Relaxed structures: WMoSe4

In WMoSe4, every W atom was replaced by Ti, Nb or Re. Each began in the structure of WMoSe4, and the atoms and the lattice relaxed within its symmetry.

TiMoSe4 (P-6m2), held on the lattice of WMoSe4, relaxed in PBE+D3(BJ) (VASP):
{"group": "P-6m2", "cell": {"a": 3.279, "c": 12.759}, "sites": [["Mo", "1f", "2/3", "1/3", 0.5], ["Se", "2h", "1/3", "2/3", 0.3687], ["Se", "2i", "2/3", "1/3", 0.1307], ["Ti", "1c", "1/3", "2/3", 0]]}
